Computed properties of HfTaIr6 (Fm-3m)

HfTaIr6 was built from TaIr3 (Pm-3m) by replacing 50% of the Ta by Hf in an ordered pattern.

The geometry is from r2SCAN (VASP, 450 eV cutoff) under symmetry constraints. Single-point runs followed with the hybrid HSE06 (VASP). Values from PBEsol (VASP) follow a separate relaxation.

Computing times, on virtual CPUs of a shared Intel Xeon server
Method | k-points | One run
r2SCAN (VASP) | 10×10×10 | not given
r2SCAN (GPAW) | 10×10×10 | 2.6 min on 8 CPUs
PBEsol (VASP) | 10×10×10 | not given
revTPSS (VASP) | 10×10×10 | not given
TM (VASP) | 10×10×10 | not given
HSE06 (VASP) | 8×8×8 | not given
sX-LDA (VASP) | 8×8×8 | not given
RPA@r2SCAN (VASP) | n/a | not given
One run is the wall time to compute the 8-atom cell from scratch, at fixed geometry with those k-points, plus any analysis of its bands, orbitals and charges, which differs between methods. HSE06 (VASP) takes its exact exchange from every second k-point along each axis. sX-LDA (VASP) takes its exact exchange from every second k-point along each axis. The RPA's time for a cell covers about twenty starts of its program, on the primitive cell and several k-meshes, which count as one run.

HSE06 tends to make a metal's bands too wide and its moments too large, so a GGA is often nearer to measurement. The density of states is a broadened average over interpolated bands, and can be 20% or more from the value at the Fermi level itself.

Property | Method and value
Formation energy (eV/atom) | r2SCAN gives −0.831, PBEsol gives −0.764
Volume per atom (Å³) | r2SCAN gives 15.08, PBEsol gives 14.85
Bulk modulus (GPa) | r2SCAN gives 329, PBEsol gives 336
Density of states within 0.4 eV of E_F (states/eV per atom) | r2SCAN gives 0.50, HSE06 gives 0.32, PBEsol gives 0.54
Shear modulus (GPa) | r2SCAN gives 200, PBEsol gives 201
Debye temperature from elasticity (K) | r2SCAN gives 414, PBEsol gives 415

It has no band gap in r2SCAN, and the states at the Fermi level are mainly Ir d. It has none in HSE06 or sX-LDA either.

At 0 K, PBEsol finds no imaginary vibration at the zone centre. Its r2SCAN energy of mixing from TaIr3 and HfIr3 in the Pm-3m structure is −13 meV/atom. The RPA's numerical error is about 5 meV per atom in a crystal with a clear gap and 15 in one without, or at times three times that, so it doesn't resolve smaller differences. Between two structures, the frozen 4f shell of Hf or Ta can add up to 5 meV per atom for each 1% by which their volumes differ. In RPA@r2SCAN (VASP), at the r2SCAN geometry, this crystal's formation energy from the elements is −0.798 eV/atom, and its energy of mixing from TaIr3 and HfIr3 in the Pm-3m structure is −24.5 meV/atom.

data_HfTaIr6
_symmetry_space_group_name_H-M 'Fm-3m'
_symmetry_Int_Tables_number 225
_cell_length_a 7.844
_cell_length_b 7.844
_cell_length_c 7.844
_cell_angle_alpha 90
_cell_angle_beta 90
_cell_angle_gamma 90
loop_
_atom_site_label
_atom_site_fract_x
_atom_site_fract_y
_atom_site_fract_z
Hf1 0 0 0
Ta1 0 0 0.5
Ir1 0 0.25 0.25